Crystal record: Ta2V3W (R-3m)

The starting structure is a calculated one from the Alexandria database (agm005844896).

Method
We optimised the atoms and lattice with plane-wave r2SCAN in our DFT code, keeping the symmetry. For comparison we relaxed it with the hybrid HSE06 (our DFT code).

Computing times, on virtual CPUs of a shared AMD EPYC server
Method | k-points | One run
r2SCAN (our DFT code) | 8×8×8 | 42 s on 1 CPU
OFR2 (VASP) | 8×8×8 | not given
revTPSS (VASP) | 8×8×8 | not given
HSE12s (our DFT code) | 7×7×7 | 40 s on 4 CPUs
HSE06 (our DFT code) | 7×7×7 | 45 s on 4 CPUs
One run is the wall time to compute the 6-atom cell from scratch, at fixed geometry with those k-points, plus any analysis of its bands, orbitals and charges, which differs between methods.

The plasma energy is the unscreened one, from the bands' slopes on the Fermi surface, which was sampled on a fine grid of its own, and not on the k-mesh. It is not the plasmon's energy, which is shifted by transitions between bands. Among metals that have been measured, Drude fits to optical data mostly come within 10% of such values for simple and noble metals. They are up to about 40% lower for transition metals and their compounds, and lower still for strongly correlated ones. The mean over directions is a root mean square. Spin-orbit coupling can matter with Ta and W: in tests on metals with 5d elements, it lowered the plasma energy by 5% typically and 17% at most. The resistivity is only the part that phonons cause in a perfect, ordered crystal, by the Boltzmann equation with harmonic phonons and no thermal expansion. In tests, half of 74 compounds measured 1.1 to 2 times r2SCAN's value, or 1.2 to 2.1 times PBEsol's, in part from their defects. A quarter measured more, carbides often several times as much, and a few about a third less than was computed. Spin-orbit coupling is left out, and can matter with Ta or W: in tests with Ta, W, Re, Ir and Pt, leaving it out put the resistivity 4 to 36% low. The mean over directions is the inverse of the mean conductivity, and is near a polycrystal's value. HSE06 tends to make a metal's bands too wide and its moments too large, so a GGA is often nearer to measurement.

Properties
Property | r2SCAN | HSE06
Formation energy (eV/atom) | −0.169 | −0.230
Volume per atom (Å³) | 15.49 | 15.36
Resistivity from phonons at 300 K (mean over directions), in μΩ cm | 13.2 | n/a
Drude plasma energy (mean over directions), in eV | 3.33 | n/a

It has no band gap in r2SCAN. It has none in HSE12s or HSE06 either.

Stability
At 0 K, r2SCAN finds no imaginary vibration in a supercell of 48 atoms.

Structure
data_Ta2V3W
_symmetry_space_group_name_H-M 'R-3m'
_symmetry_Int_Tables_number 166
_cell_length_a 5.074
_cell_length_b 5.074
_cell_length_c 12.506
_cell_angle_alpha 90
_cell_angle_beta 90
_cell_angle_gamma 120
loop_
_atom_site_label
_atom_site_fract_x
_atom_site_fract_y
_atom_site_fract_z
V1 0 0.5 0.5
Ta1 0 0 0.3754
W1 0 0 0